Relaxed structures: MgSc2Au

The amount of Ag in MgSc2Au was varied, by putting it in place of one Mg atom in cells of 32 and 16 atoms. In each cell the atoms and the lattice relaxed.

MgSc2Au (P4/mmm), relaxed in r2SCAN+SOC (our DFT code):
{"group": "P4/mmm", "cell": {"a": 4.749, "c": 3.589}, "sites": [["Au", "1c", 0.5, 0.5, 0], ["Mg", "1a", 0, 0, 0], ["Sc", "2e", 0, 0.5, 0.5]]}

MgSc2Au (P4/mmm), relaxed in vdW-DF-C09 (SIESTA):
{"group": "P4/mmm", "cell": {"a": 4.726, "c": 3.524}, "sites": [["Au", "1c", 0.5, 0.5, 0], ["Mg", "1a", 0, 0, 0], ["Sc", "2e", 0, 0.5, 0.5]]}

Ag substituting for Mg in MgSc2Au (P4/mmm), 12.5% Ag, relaxed in r2SCAN (our DFT code):
{"group": "I4/mmm", "cell": {"a": 9.575, "c": 14.157}, "sites": [["Ag", "2a", 0, 0, 0], ["Au", "8f", 0.25, 0.25, 0.25], ["Au", "8h", 0.2408, 0.2408, 0.5], ["Mg", "2b", 0, 0, 0.5], ["Mg", "4c", 0, 0.5, 0], ["Mg", "4d", 0, 0.5, 0.25], ["Mg", "4e", 0, 0, 0.2515], ["Sc", "16n", 0, 0.2461, 0.1218], ["Sc", "16n", 0, 0.2505, 0.3744]]}

Ag substituting for Mg in MgSc2Au (P4/mmm), 12.5% Ag, relaxed in PBEsol (our DFT code):
{"group": "I4/mmm", "cell": {"a": 9.487, "c": 14.064}, "sites": [["Ag", "2a", 0, 0, 0], ["Au", "8f", 0.25, 0.25, 0.25], ["Au", "8h", 0.2414, 0.2414, 0.5], ["Mg", "2b", 0, 0, 0.5], ["Mg", "4c", 0, 0.5, 0], ["Mg", "4d", 0, 0.5, 0.25], ["Mg", "4e", 0, 0, 0.2513], ["Sc", "16n", 0, 0.2462, 0.1217], ["Sc", "16n", 0, 0.2505, 0.3743]]}

Ag substituting for Mg in MgSc2Au (P4/mmm), 12.5% Ag, relaxed in r2SCAN+SOC (our DFT code):
{"group": "I4/mmm", "cell": {"a": 9.543, "c": 14.17}, "sites": [["Ag", "2a", 0, 0, 0], ["Au", "8f", 0.25, 0.25, 0.25], ["Au", "8h", 0.2406, 0.2406, 0.5], ["Mg", "2b", 0, 0, 0.5], ["Mg", "4c", 0, 0.5, 0], ["Mg", "4d", 0, 0.5, 0.25], ["Mg", "4e", 0, 0, 0.2514], ["Sc", "16n", 0, 0.2461, 0.1218], ["Sc", "16n", 0, 0.2504, 0.3745]]}

Ag substituting for Mg in MgSc2Au (P4/mmm), 12.5% Ag, relaxed in HSE06 (our DFT code):
{"group": "I4/mmm", "cell": {"a": 9.615, "c": 14.092}, "sites": [["Ag", "2a", 0, 0, 0], ["Au", "8f", 0.25, 0.25, 0.25], ["Au", "8h", 0.2416, 0.2416, 0.5], ["Mg", "2b", 0, 0, 0.5], ["Mg", "4c", 0, 0.5, 0], ["Mg", "4d", 0, 0.5, 0.25], ["Mg", "4e", 0, 0, 0.2513], ["Sc", "16n", 0, 0.2465, 0.1222], ["Sc", "16n", 0, 0.2501, 0.3747]]}

Ag substituting for Mg in MgSc2Au (P4/mmm), 25% Ag, relaxed in r2SCAN (our DFT code):
{"group": "I4/mmm", "cell": {"a": 9.614, "c": 7.001}, "sites": [["Ag", "2a", 0, 0, 0], ["Au", "8h", 0.2358, 0.2358, 0.5], ["Mg", "2b", 0, 0, 0.5], ["Mg", "4c", 0, 0.5, 0], ["Sc", "16n", 0, 0.2472, 0.2442]]}

Ag substituting for Mg in MgSc2Au (P4/mmm), 25% Ag, relaxed in PBEsol (our DFT code):
{"group": "I4/mmm", "cell": {"a": 9.517, "c": 6.963}, "sites": [["Ag", "2a", 0, 0, 0], ["Au", "8h", 0.2367, 0.2367, 0.5], ["Mg", "2b", 0, 0, 0.5], ["Mg", "4c", 0, 0.5, 0], ["Sc", "16n", 0, 0.2472, 0.2435]]}

Ag substituting for Mg in MgSc2Au (P4/mmm), 25% Ag, relaxed in r2SCAN+SOC (our DFT code):
{"group": "I4/mmm", "cell": {"a": 9.582, "c": 7.011}, "sites": [["Ag", "2a", 0, 0, 0], ["Au", "8h", 0.2356, 0.2356, 0.5], ["Mg", "2b", 0, 0, 0.5], ["Mg", "4c", 0, 0.5, 0], ["Sc", "16n", 0, 0.2473, 0.2443]]}

Ag substituting for Mg in MgSc2Au (P4/mmm), 25% Ag, relaxed in HSE06 (our DFT code):
{"group": "I4/mmm", "cell": {"a": 9.655, "c": 6.971}, "sites": [["Ag", "2a", 0, 0, 0], ["Au", "8h", 0.237, 0.237, 0.5], ["Mg", "2b", 0, 0, 0.5], ["Mg", "4c", 0, 0.5, 0], ["Sc", "16n", 0, 0.2476, 0.2457]]}

Ag substituting for Mg in MgSc2Au (P4/mmm), 25% Ag, relaxed in vdW-DF-C09 (SIESTA):
{"group": "I4/mmm", "cell": {"a": 9.511, "c": 6.899}, "sites": [["Ag", "2a", 0, 0, 0], ["Au", "8h", 0.2388, 0.2388, 0.5], ["Mg", "2b", 0, 0, 0.5], ["Mg", "4c", 0, 0.5, 0], ["Sc", "16n", 0, 0.247, 0.2436]]}
